Relaxed structures: BaVS2O8

In BaVS2O8, one V atom in 4 was replaced by Cr or W. All runs used one cell of 48 atoms, in which the atoms and the lattice relaxed.

BaVS2O8 (R-3), spin-polarized, relaxed in r2SCAN:
{"group": "R-3", "cell": {"a": 4.927, "c": 22.12}, "sites": [["Ba", "3a", 0, 0, 0], ["O", "6c", 0, 0, 0.3118], ["O", "18f", 0.0146, 0.2932, 0.2243], ["S", "6c", 0, 0, 0.2446], ["V", "3b", 0, 0, 0.5]]}

BaVS2O8 (R-3), spin-polarized, relaxed in PBEsol:
{"group": "R-3", "cell": {"a": 4.893, "c": 22.018}, "sites": [["Ba", "3a", 0, 0, 0], ["O", "6c", 0, 0, 0.3123], ["O", "18f", 0.0161, 0.7182, 0.2241], ["S", "6c", 0, 0, 0.2444], ["V", "3b", 0, 0, 0.5]]}

BaVS2O8 (R-3), spin-polarized, relaxed in r2SCAN+rVV10:
{"group": "R-3", "cell": {"a": 4.904, "c": 21.811}, "sites": [["Ba", "3a", 0, 0, 0], ["O", "6c", 0, 0, 0.3133], ["O", "18f", 0.0113, 0.7183, 0.2246], ["S", "6c", 0, 0, 0.2452], ["V", "3b", 0, 0, 0.5]]}

Cr substituting for V in BaVS2O8 (R-3), 1 in 4, spin-polarized, relaxed in r2SCAN:
48
Lattice="-4.9574 2.7959 -7.4016 4.9023 2.8308 -7.3523 -0.0578 -5.728 -7.4153" pbc="T T T"
O 0.711 -1.268 -17.239
O -1.47 -0.174 -17.229
O 0.569 1.171 -17.208
S -0.066 -0.091 -16.776
O -0.064 -0.111 -15.29
O -0.151 2.76 -14.361
O -2.515 -1.541 -14.291
O 2.418 -1.478 -14.303
S -0.093 2.73 -12.871
S -2.512 -1.519 -12.806
S 2.407 -1.474 -12.815
O 1.322 2.742 -12.473
O 1.754 -2.726 -12.372
O -1.106 -1.448 -12.354
O 3.812 -1.405 -12.353
O -3.279 -0.335 -12.37
O 1.642 -0.287 -12.376
O -0.773 1.492 -12.415
O -0.805 3.935 -12.378
O -3.16 -2.774 -12.344
V -0.054 -0.053 -11.095
O 0.698 -4.04 -9.812
O 0.666 -1.597 -9.775
O -1.749 0.182 -9.814
O 3.172 0.229 -9.82
O -3.919 1.299 -9.837
O 0.999 1.343 -9.836
O -1.862 2.62 -9.818
O 3.053 2.669 -9.846
O -1.429 -2.847 -9.717
S -2.514 1.369 -9.375
S 2.405 1.414 -9.384
S -0.014 -2.835 -9.319
O -2.526 1.373 -7.887
O 2.408 1.435 -7.899
O 0.044 -2.865 -7.829
Ba -2.505 -1.468 -7.419
Ba 2.425 -1.451 -7.394
Ba -0.025 2.811 -7.387
O -0.043 0.006 -6.9
S -0.041 -0.014 -5.414
O -0.676 -1.276 -4.982
O 1.363 0.069 -4.96
O -0.819 1.163 -4.951
V -0.026 -2.866 -3.718
Cr -2.476 1.396 -3.711
V 2.454 1.414 -3.687
Ba 0.003 -0.002 -0.01

Cr substituting for V in BaVS2O8 (R-3), 1 in 4, spin-polarized, relaxed in PBEsol:
48
Lattice="-4.9303 2.7751 -7.3739 4.8647 2.8112 -7.317 -0.0641 -5.6923 -7.3857" pbc="T T T"
O 0.703 -1.282 -17.172
O -1.496 -0.189 -17.163
O 0.551 1.174 -17.146
S -0.083 -0.098 -16.712
O -0.077 -0.114 -15.218
O -0.175 2.739 -14.318
O -2.503 -1.534 -14.243
O 2.396 -1.472 -14.249
S 2.384 -1.466 -12.753
S -0.106 2.702 -12.82
S -2.506 -1.511 -12.749
O -0.79 1.454 -12.363
O 1.319 2.713 -12.431
O -3.158 -2.775 -12.291
O 1.732 -2.73 -12.311
O -1.093 -1.436 -12.293
O 3.797 -1.389 -12.291
O -3.284 -0.32 -12.317
O 1.606 -0.275 -12.319
O -0.821 3.914 -12.318
V -0.062 -0.055 -11.049
O 0.697 -4.024 -9.779
O -1.731 0.165 -9.779
O 3.16 0.211 -9.78
O -3.921 1.279 -9.807
O 0.969 1.326 -9.804
O -1.856 2.62 -9.786
O 3.034 2.666 -9.806
O -1.443 -2.823 -9.666
O 0.666 -1.563 -9.735
S -0.018 -2.811 -9.278
S -2.508 1.357 -9.344
S 2.382 1.402 -9.348
O 2.378 1.424 -7.854
O 0.051 -2.849 -7.78
O -2.52 1.362 -7.848
Ba -2.494 -1.46 -7.39
Ba 2.403 -1.442 -7.362
Ba -0.03 2.791 -7.356
O -0.047 0.004 -6.879
S -0.042 -0.012 -5.385
O -0.675 -1.284 -4.951
O 1.372 0.08 -4.934
O -0.827 1.173 -4.925
V -0.029 -2.848 -3.703
Cr -2.462 1.386 -3.697
V 2.435 1.404 -3.669
Ba 0.003 -0.002 -0.01

Cr substituting for V in BaVS2O8 (R-3), 1 in 4, spin-polarized, relaxed in r2SCAN+rVV10:
48
Lattice="-4.9307 2.7842 -7.2931 4.8817 2.8155 -7.2497 -0.0515 -5.7028 -7.3101" pbc="T T T"
O 0.708 -1.278 -16.983
O -1.462 -0.159 -16.976
O 0.593 1.163 -16.957
S -0.057 -0.091 -16.521
O -0.056 -0.107 -15.037
O -0.13 2.746 -14.182
O -2.5 -1.528 -14.124
O 2.411 -1.474 -14.134
S -0.083 2.72 -12.693
S -2.494 -1.51 -12.64
S 2.401 -1.47 -12.647
O 1.328 2.719 -12.282
O -3.153 -2.761 -12.179
O 1.735 -2.715 -12.203
O -1.087 -1.452 -12.189
O 3.806 -1.415 -12.185
O -3.25 -0.319 -12.199
O 1.648 -0.275 -12.207
O -0.779 1.489 -12.236
O -0.788 3.932 -12.206
V -0.047 -0.053 -10.937
O 0.693 -4.039 -9.667
O -1.743 0.168 -9.667
O 3.155 0.212 -9.674
O -3.901 1.308 -9.689
O 0.993 1.345 -9.684
O -1.83 2.608 -9.67
O 3.058 2.654 -9.694
O -1.423 -2.825 -9.591
O 0.684 -1.596 -9.637
S -0.012 -2.826 -9.181
S -2.496 1.363 -9.226
S 2.399 1.403 -9.234
O 0.036 -2.853 -7.691
O -2.506 1.367 -7.739
O 2.405 1.421 -7.749
Ba -2.488 -1.461 -7.312
Ba 2.418 -1.446 -7.29
Ba -0.022 2.798 -7.282
O -0.039 0.001 -6.837
S -0.038 -0.016 -5.352
O -0.688 -1.27 -4.917
O 1.367 0.052 -4.898
O -0.803 1.171 -4.89
V -0.023 -2.853 -3.665
Cr -2.463 1.39 -3.657
V 2.444 1.406 -3.635
Ba 0.003 -0.002 -0.01

Cr substituting for V in BaVS2O8 (R-3), 1 in 4, spin-polarized, relaxed in HSE06:
48
Lattice="-4.977 2.8019 -7.5361 4.9084 2.8403 -7.4756 -0.0676 -5.7384 -7.5429" pbc="T T T"
O 0.701 -1.249 -17.551
O -1.481 -0.189 -17.534
O 0.528 1.175 -17.511
S -0.086 -0.09 -17.085
O -0.081 -0.116 -15.605
O -0.192 2.769 -14.574
O -2.526 -1.553 -14.489
O 2.418 -1.476 -14.5
S -0.111 2.737 -13.091
S -2.53 -1.524 -13.009
S 2.404 -1.472 -13.017
O 1.304 2.762 -12.721
O 1.769 -2.725 -12.577
O -1.134 -1.438 -12.555
O 3.799 -1.387 -12.556
O -3.306 -0.351 -12.585
O 1.627 -0.301 -12.584
O -0.767 1.497 -12.631
O -0.82 3.928 -12.585
O -3.163 -2.774 -12.543
V -0.065 -0.05 -11.288
O 0.69 -4.028 -9.991
O -1.758 0.201 -9.992
O 3.175 0.251 -9.991
O -3.929 1.287 -10.02
O 1.003 1.338 -10.021
O -1.9 2.625 -9.999
O 3.032 2.674 -10.032
O -1.435 -2.862 -9.855
O 0.636 -1.597 -9.945
S -2.534 1.372 -9.559
S 2.399 1.424 -9.567
S -0.019 -2.837 -9.485
O -2.549 1.376 -8.076
O 2.396 1.453 -8.087
O 0.061 -2.869 -8.002
Ba -2.52 -1.47 -7.55
Ba 2.423 -1.451 -7.52
Ba -0.032 2.819 -7.516
O -0.05 0.016 -6.971
S -0.045 -0.01 -5.49
O -0.658 -1.275 -5.065
O 1.351 0.089 -5.042
O -0.832 1.149 -5.025
V -0.031 -2.871 -3.782
Cr -2.486 1.399 -3.779
V 2.457 1.418 -3.748
Ba 0.003 -0.002 -0.011

W substituting for V in BaVS2O8 (R-3), 1 in 4, spin-polarized, relaxed in r2SCAN:
{"group": "R-3", "cell": {"a": 9.878, "c": 22.13}, "sites": [["Ba", "3b", 0, 0, 0.5], ["Ba", "9d", 0, 0.5, 0.5], ["O", "6c", 0, 0, 0.1882], ["O", "18f", 0.0022, 0.5019, 0.1877], ["O", "18f", 0.0074, 0.6453, 0.2761], ["O", "18f", 0.008, 0.1466, 0.2757], ["O", "18f", 0.0189, 0.1928, 0.6085], ["O", "18f", 0.0254, 0.837, 0.0591], ["S", "6c", 0, 0, 0.2555], ["S", "18f", 0.0019, 0.5006, 0.2549], ["V", "9e", 0, 0.5, 0], ["W", "3a", 0, 0, 0]]}

W substituting for V in BaVS2O8 (R-3), 1 in 4, spin-polarized, relaxed in PBEsol:
{"group": "R-3", "cell": {"a": 9.811, "c": 22.037}, "sites": [["Ba", "3b", 0, 0, 0.5], ["Ba", "9d", 0, 0.5, 0.5], ["O", "6c", 0, 0, 0.1878], ["O", "18f", 0.002, 0.5014, 0.1872], ["O", "18f", 0.0082, 0.6479, 0.2762], ["O", "18f", 0.0086, 0.1489, 0.276], ["O", "18f", 0.0166, 0.1916, 0.6088], ["O", "18f", 0.0239, 0.8386, 0.0587], ["S", "6c", 0, 0, 0.2557], ["S", "18f", 0.0017, 0.5007, 0.2551], ["V", "9e", 0, 0.5, 0], ["W", "3a", 0, 0, 0]]}

W substituting for V in BaVS2O8 (R-3), 1 in 4, spin-polarized, relaxed in r2SCAN+rVV10:
{"group": "R-3", "cell": {"a": 9.837, "c": 21.796}, "sites": [["Ba", "3b", 0, 0, 0.5], ["Ba", "9d", 0, 0.5, 0.5], ["O", "6c", 0, 0, 0.1866], ["O", "18f", 0.002, 0.5016, 0.1861], ["O", "18f", 0.006, 0.6452, 0.2758], ["O", "18f", 0.0064, 0.1464, 0.2754], ["O", "18f", 0.0188, 0.1909, 0.6082], ["O", "18f", 0.024, 0.8348, 0.0591], ["S", "6c", 0, 0, 0.2548], ["S", "18f", 0.0022, 0.5007, 0.2543], ["V", "9e", 0, 0.5, 0], ["W", "3a", 0, 0, 0]]}
